Computed properties of BaSr4Zn (P4/mmm)

The starting structure is a calculated one from the Alexandria database (agm005732353).

How was it computed?
r2SCAN: meta-GGA DFT (our DFT code), gave the structure
HSE06: hybrid DFT (our DFT code), at the r2SCAN geometry
PBEsol: plane-wave DFT (our DFT code), relaxed for itself
PET-OMAD-S: machine-learned potential, relaxed for itself

Computing times, on virtual CPUs of a shared AMD EPYC server
Method | k-points | One run
r2SCAN (our DFT code) | 10×10×2 | 66 s on 1 CPU
r2SCAN (GPAW) | 10×10×2 | not given
PBEsol (our DFT code) | 10×10×2 | 50 s on 1 CPU
r2SCAN-L (VASP) | 10×10×2 | not given
r2SCAN+SOC (our DFT code) | 10×10×2 | 65 s on 2 CPUs
HSE06 (our DFT code) | 10×10×2 | 44 s on 6 CPUs
HISS (our DFT code) | 10×10×2 | 52 s on 6 CPUs
PET-OMAD-S | n/a | under 1 s on 1 CPU
One run is the wall time to compute the 6-atom cell from scratch, at fixed geometry with those k-points, plus any analysis of its bands, orbitals and charges, which differs between methods.

HSE06 tends to make a metal's bands too wide and its moments too large, so a GGA is often nearer to measurement. The density of states is a broadened average over interpolated bands, and can be 20% or more from the value at the Fermi level itself.

What does the calculation predict?
Property | r2SCAN | HSE06 | PBEsol | PET-OMAD-S
Formation energy (eV/atom) | −0.036 | n/a | −0.029 | −0.039
Volume per atom (Å³) | 48.09 | n/a | 44.34 | 44.33
Bulk modulus (GPa) | n/a | n/a | 14 | 13
Density of states at E_F (states/eV per atom) | 1.28 | 1.09 | 1.27 | n/a
Shear modulus (GPa) | n/a | n/a | 8 | 9
Debye temperature from elasticity (K) | n/a | n/a | 145 | 153
Highest phonon at Γ (cm⁻¹) | n/a | n/a | 112 | 111

It has no band gap in r2SCAN. It has none in HSE06 or HISS either. Local-orbital LDA in the program SIESTA disagrees on the volume per atom, giving 39.09 Å³.

What is known of its stability?
At 0 K, PBEsol finds no imaginary vibration at the zone centre, though local-orbital LDA in the program SIESTA finds almost no stiffness against one strain.

Where are the atoms?
Tetragonal, P4/mmm (No. 123), with a = 4.075 Å, c = 17.372 Å
Zn 1d (1/2, 1/2, 1/2)
Sr 2g (0, 0, 0.3942), 2h (1/2, 1/2, 0.2021)
Ba 1a (0, 0, 0)